Relaxed structures: Bi2TiMoO8

In Bi2TiMoO8, every Mo atom was replaced by Cr or W. Each began in the structure of Bi2TiMoO8, and the atoms and the lattice relaxed within its symmetry.

Bi2TiCrO8 (C2), held on the lattice of Bi2TiMoO8, relaxed in PBE (VASP) (doubtful):
{"group": "C2", "cell": {"a": 7.439, "b": 11.537, "c": 5.268, "beta": 134.13}, "sites": [["Bi", "2a", 0, 0.3769, 0], ["Bi", "2b", 0, 0.1246, 0.5], ["Cr", "2a", 0, 0.8745, 0], ["O", "4c", 0.1408, 0.9537, 0.9135], ["O", "4c", 0.1479, 0.5416, 0.3823], ["O", "4c", 0.2231, 0.7969, 0.3626], ["O", "4c", 0.2378, 0.2069, 0.0924], ["Ti", "2b", 0, 0.6258, 0.5]]}
